Al5N3PAs (Imm2)

This crystal was modelled from B5N3PAs (Imm2; itself made from BN by substitution) by replacing B by Al.

The geometry is from r2SCAN (VASP, 520 eV cutoff) under symmetry constraints. Single-point runs followed with the hybrid HSE06 (VASP). Values from PBEsol (Quantum ESPRESSO) follow a separate relaxation.

Computing times, on virtual CPUs of a shared Intel Xeon server
Method | k-points | One run
r2SCAN (VASP) | 9×9×9 | not given
PBEsol (Quantum ESPRESSO) | 9×9×9 | 2.8 min on 8 CPUs
MVS (VASP) | 9×9×9 | not given
HSE06 (VASP) | 5×5×5 | not given
One run is the wall time to compute the 10-atom cell from scratch, at fixed geometry with those k-points, plus any analysis of its bands, orbitals and charges, which differs between methods.

The formation energy's elemental references include orthorhombic P. The density of states is a broadened average over interpolated bands, and can be 20% or more from the value at the Fermi level itself.

The crystal is orthorhombic (Imm2). Its primitive cell in JSON:
{"lattice_angstrom": [[0.0, -3.4706, 0.0], [-3.4715, 0.0, 0.0], [1.7358, -1.7353, -11.6552]], "species": ["Al", "Al", "Al", "Al", "Al", "N", "N", "N", "P", "As"], "fractional": [[0.0321, 0.9679, 0.9357], [0.6123, 0.3877, 0.7754], [0.1893, 0.8107, 0.6213], [0.7694, 0.2306, 0.4613], [0.3968, 0.6032, 0.2063], [0.5736, 0.9264, 0.8527], [0.1508, 0.3492, 0.6984], [0.728, 0.772, 0.544], [0.3333, 0.1667, 0.3334], [0.9643, 0.5357, 0.0714]]}

At 0 K, the machine-learned potential PET-MAD-S 1.6 finds no imaginary vibration in a supercell of 40 atoms.

Method | Band gap (eV) | Formation energy (eV/atom) | Volume per atom (Å³) | Density of states at E_F (states/eV per atom)
r2SCAN | 0.17 | −0.985 | 14.04 | n/a
HSE06 | 0.53 | n/a | n/a | n/a
PBEsol | 0.00 | −0.833 | 14.08 | 0.05